Relaxed structures: IrCuAl2

One point defect at a time was put into IrCuAl2: Cu-on-Al antisite (14-fold site); Al-on-Cu antisite. The perfect cell has 32 atoms. Its lattice was held, and the atoms relaxed.

IrCuAl2 (Cmme), relaxed in vdW-DF2 (VASP):
{"group": "Cmme", "cell": {"a": 5.203, "b": 8.282, "c": 5.356}, "sites": [["Al", "4b", 0.25, 0, 0.5], ["Al", "4g", 0, 0.25, 0.8292], ["Cu", "4a", 0.25, 0, 0], ["Ir", "4g", 0, 0.25, 0.3195]]}

A neutral Cu-on-Al antisite (14-fold site) in IrCuAl2 (Cmme), 32-atom cell, relaxed in r2SCAN (our DFT code):
{"group": "Fmm2", "cell": {"a": 10.14, "b": 16.11, "c": 10.412}, "sites": [["Al", "4a", 0, 0, 0.213], ["Al", "8b", 0.25, 0.25, 0.2098], ["Al", "8c", 0, 0.2497, 0.5389], ["Al", "8d", 0.2475, 0, 0.539], ["Al", "16e", 0.1243, 0.122, 0.8723], ["Al", "16e", 0.125, 0.1255, 0.376], ["Cu", "4a", 0, 0, 0.7181], ["Cu", "16e", 0.1247, 0.1239, 0.6254], ["Cu", "16e", 0.1252, 0.1253, 0.1243], ["Ir", "4a", 0, 0, 0.463], ["Ir", "4a", 0, 0, 0.9723], ["Ir", "8b", 0.25, 0.25, 0.4638], ["Ir", "8c", 0, 0.2492, 0.7849], ["Ir", "8d", 0.2431, 0, 0.2845]]}

A neutral Cu-on-Al antisite (14-fold site) in IrCuAl2 (Cmme), 32-atom cell, relaxed in PBEsol (our DFT code):
{"group": "Fmm2", "cell": {"a": 10.129, "b": 16.082, "c": 10.401}, "sites": [["Al", "4a", 0, 0, 0.2129], ["Al", "8b", 0.25, 0.25, 0.2096], ["Al", "8c", 0, 0.2499, 0.539], ["Al", "8d", 0.2474, 0, 0.5394], ["Al", "16e", 0.1243, 0.1219, 0.8719], ["Al", "16e", 0.125, 0.1255, 0.376], ["Cu", "4a", 0, 0, 0.7183], ["Cu", "16e", 0.1246, 0.1239, 0.6253], ["Cu", "16e", 0.1253, 0.1252, 0.1243], ["Ir", "4a", 0, 0, 0.4637], ["Ir", "4a", 0, 0, 0.9724], ["Ir", "8b", 0.25, 0.25, 0.4638], ["Ir", "8c", 0, 0.2493, 0.7849], ["Ir", "8d", 0.243, 0, 0.2845]]}

A neutral Cu-on-Al antisite (14-fold site) in IrCuAl2 (Cmme), 32-atom cell, relaxed in vdW-DF2 (VASP):
{"group": "Fmm2", "cell": {"a": 10.406, "b": 16.564, "c": 10.711}, "sites": [["Al", "4a", 0, 0, 0.2121], ["Al", "8b", 0.25, 0.25, 0.209], ["Al", "8c", 0, 0.2499, 0.5396], ["Al", "8d", 0.2458, 0, 0.5408], ["Al", "16e", 0.1245, 0.1215, 0.8723], ["Al", "16e", 0.1248, 0.1258, 0.376], ["Cu", "4a", 0, 0, 0.7178], ["Cu", "16e", 0.125, 0.1245, 0.6249], ["Cu", "16e", 0.1253, 0.1254, 0.1242], ["Ir", "4a", 0, 0, 0.461], ["Ir", "4a", 0, 0, 0.9731], ["Ir", "8b", 0.25, 0.25, 0.4632], ["Ir", "8c", 0, 0.2487, 0.7854], ["Ir", "8d", 0.2412, 0, 0.2855]]}

A neutral Cu-on-Al antisite (14-fold site) in IrCuAl2 (Cmme), 32-atom cell, relaxed in r2SCAN+SOC (our DFT code):
{"group": "Fmm2", "cell": {"a": 10.139, "b": 16.099, "c": 10.415}, "sites": [["Al", "4a", 0, 0, 0.213], ["Al", "8b", 0.25, 0.25, 0.2099], ["Al", "8c", 0, 0.2497, 0.5388], ["Al", "8d", 0.2476, 0, 0.5389], ["Al", "16e", 0.1243, 0.122, 0.8723], ["Al", "16e", 0.125, 0.1255, 0.376], ["Cu", "4a", 0, 0, 0.7183], ["Cu", "16e", 0.1248, 0.1239, 0.6254], ["Cu", "16e", 0.1252, 0.1253, 0.1243], ["Ir", "4a", 0, 0, 0.4633], ["Ir", "4a", 0, 0, 0.9722], ["Ir", "8b", 0.25, 0.25, 0.4639], ["Ir", "8c", 0, 0.2492, 0.7848], ["Ir", "8d", 0.2433, 0, 0.2843]]}

A neutral Al-on-Cu antisite in IrCuAl2 (Cmme), 32-atom cell, relaxed in r2SCAN (our DFT code):
{"group": "F222", "cell": {"a": 10.14, "b": 10.412, "c": 16.11}, "sites": [["Al", "4b", 0, 0, 0.5], ["Al", "4c", 0.25, 0.25, 0.25], ["Al", "4d", 0.25, 0.25, 0.75], ["Al", "8f", 0, 0.2392, 0], ["Al", "8h", 0.25, 0.25, 0.5001], ["Al", "8j", 0.0013, 0.25, 0.75], ["Al", "16k", 0.1273, 0.0907, 0.8749], ["Al", "16k", 0.1321, 0.0922, 0.3695], ["Cu", "4a", 0, 0, 0], ["Cu", "8e", 0.2497, 0, 0.5], ["Cu", "8g", 0, 0, 0.2489], ["Cu", "8i", 0.25, 0.0048, 0.75], ["Ir", "16k", 0.1167, 0.1525, 0.6211], ["Ir", "16k", 0.1235, 0.1562, 0.1259]]}

A neutral Al-on-Cu antisite in IrCuAl2 (Cmme), 32-atom cell, relaxed in PBEsol (our DFT code):
{"group": "F222", "cell": {"a": 10.129, "b": 10.401, "c": 16.082}, "sites": [["Al", "4b", 0, 0, 0.5], ["Al", "4c", 0.25, 0.25, 0.25], ["Al", "4d", 0.25, 0.25, 0.75], ["Al", "8f", 0, 0.2391, 0], ["Al", "8h", 0.25, 0.25, 0.0001], ["Al", "8j", 0.0013, 0.25, 0.75], ["Al", "16k", 0.1273, 0.0904, 0.8749], ["Al", "16k", 0.1319, 0.0921, 0.3694], ["Cu", "4a", 0, 0, 0], ["Cu", "8e", 0.2497, 0, 0.5], ["Cu", "8g", 0, 0, 0.2489], ["Cu", "8i", 0.25, 0.0047, 0.75], ["Ir", "16k", 0.1173, 0.1525, 0.6213], ["Ir", "16k", 0.1234, 0.156, 0.1259]]}

A neutral Al-on-Cu antisite in IrCuAl2 (Cmme), 32-atom cell, relaxed in vdW-DF2 (VASP):
{"group": "F222", "cell": {"a": 10.406, "b": 10.711, "c": 16.564}, "sites": [["Al", "4b", 0, 0, 0.5], ["Al", "4c", 0.25, 0.25, 0.25], ["Al", "4d", 0.25, 0.25, 0.75], ["Al", "8f", 0, 0.2392, 0], ["Al", "8h", 0.25, 0.25, 0.5002], ["Al", "8j", 0.0015, 0.25, 0.75], ["Al", "16k", 0.1275, 0.0905, 0.8751], ["Al", "16k", 0.1323, 0.0916, 0.3692], ["Cu", "4a", 0, 0, 0], ["Cu", "8e", 0.2486, 0, 0.5], ["Cu", "8g", 0, 0, 0.2486], ["Cu", "8i", 0.25, 0.006, 0.75], ["Ir", "16k", 0.1159, 0.1521, 0.6202], ["Ir", "16k", 0.1238, 0.1562, 0.1259]]}

A neutral Al-on-Cu antisite in IrCuAl2 (Cmme), 32-atom cell, relaxed in r2SCAN+SOC (our DFT code):
{"group": "F222", "cell": {"a": 10.139, "b": 10.415, "c": 16.099}, "sites": [["Al", "4b", 0, 0, 0.5], ["Al", "4c", 0.25, 0.25, 0.25], ["Al", "4d", 0.25, 0.25, 0.75], ["Al", "8f", 0, 0.2392, 0], ["Al", "8h", 0.25, 0.25, 0.5002], ["Al", "8j", 0.0013, 0.25, 0.75], ["Al", "16k", 0.1274, 0.0908, 0.8749], ["Al", "16k", 0.1323, 0.0922, 0.3696], ["Cu", "4a", 0, 0, 0], ["Cu", "8e", 0.2498, 0, 0.5], ["Cu", "8g", 0, 0, 0.2489], ["Cu", "8i", 0.25, 0.0049, 0.75], ["Ir", "16k", 0.1163, 0.1523, 0.6212], ["Ir", "16k", 0.1234, 0.1562, 0.1259]]}
